Relaxed structures: Mg2SeTe

The crystal structure of Mg2SeTe was changed from P3m1 to P4/mmm, R3m or R-3m. The composition was held, and the atoms and the lattice relaxed within each structure's symmetry.

Mg2SeTe (P3m1), relaxed in rMS-RPBEl (VASP):
{"group": "P3m1", "cell": {"a": 4.45, "c": 7.223}, "sites": [["Mg", "1a", 0, 0, 0.9995], ["Mg", "1b", "1/3", "2/3", 0.4601], ["Se", "1b", "1/3", "2/3", 0.0995], ["Te", "1a", 0, 0, 0.6064]]}

Mg2SeTe (P3m1), relaxed in LAK (VASP):
{"group": "P3m1", "cell": {"a": 4.415, "c": 7.211}, "sites": [["Mg", "1a", 0, 0, 0.9989], ["Mg", "1b", "1/3", "2/3", 0.4589], ["Se", "1b", "1/3", "2/3", 0.1003], ["Te", "1a", 0, 0, 0.6074]]}

Mg2SeTe (P3m1), relaxed in WC (SIESTA):
{"group": "P3m1", "cell": {"a": 4.421, "c": 7.141}, "sites": [["Mg", "1a", 0, 0, 0.0006], ["Mg", "1b", "1/3", "2/3", 0.4606], ["Se", "1b", "1/3", "2/3", 0.0977], ["Te", "1a", 0, 0, 0.6066]]}

Mg2SeTe (P4/mmm), relaxed in rMS-RPBEl (VASP):
{"group": "P4/mmm", "cell": {"a": 4.088, "c": 5.763}, "sites": [["Mg", "1a", 0, 0, 0], ["Mg", "1d", 0.5, 0.5, 0.5], ["Se", "1c", 0.5, 0.5, 0], ["Te", "1b", 0, 0, 0.5]]}

Mg2SeTe (P4/mmm), relaxed in LAK (VASP):
{"group": "P4/mmm", "cell": {"a": 4.088, "c": 5.757}, "sites": [["Mg", "1a", 0, 0, 0], ["Mg", "1d", 0.5, 0.5, 0.5], ["Se", "1c", 0.5, 0.5, 0], ["Te", "1b", 0, 0, 0.5]]}

Mg2SeTe (P4/mmm), relaxed in WC (SIESTA):
{"group": "P4/mmm", "cell": {"a": 4.065, "c": 5.731}, "sites": [["Mg", "1a", 0, 0, 0], ["Mg", "1d", 0.5, 0.5, 0.5], ["Se", "1c", 0.5, 0.5, 0], ["Te", "1b", 0, 0, 0.5]]}

Mg2SeTe (R3m), relaxed in rMS-RPBEl (VASP):
{"group": "R3m", "cell": {"a": 4.436, "c": 21.805}, "sites": [["Mg", "3a", 0, 0, 0.0005], ["Mg", "3a", 0, 0, 0.4881], ["Se", "3a", 0, 0, 0.12], ["Te", "3a", 0, 0, 0.6178]]}

Mg2SeTe (R3m), relaxed in LAK (VASP):
{"group": "R3m", "cell": {"a": 4.41, "c": 21.681}, "sites": [["Mg", "3a", 0, 0, 0.512], ["Mg", "3a", 0, 0, 0.9993], ["Se", "3a", 0, 0, 0.8801], ["Te", "3a", 0, 0, 0.3822]]}

Mg2SeTe (R3m), relaxed in WC (SIESTA):
{"group": "R3m", "cell": {"a": 4.404, "c": 21.616}, "sites": [["Mg", "3a", 0, 0, 0.5119], ["Mg", "3a", 0, 0, 0.9996], ["Se", "3a", 0, 0, 0.8797], ["Te", "3a", 0, 0, 0.3823]]}

Mg2SeTe (R-3m), relaxed in rMS-RPBEl (VASP):
{"group": "R-3m", "cell": {"a": 4.07, "c": 19.976}, "sites": [["Mg", "6c", 0, 0, 0.2445], ["Se", "3b", 0, 0, 0.5], ["Te", "3a", 0, 0, 0]]}

Mg2SeTe (R-3m), relaxed in WC (SIESTA):
{"group": "R-3m", "cell": {"a": 4.051, "c": 19.849}, "sites": [["Mg", "6c", 0, 0, 0.2445], ["Se", "3b", 0, 0, 0.5], ["Te", "3a", 0, 0, 0]]}
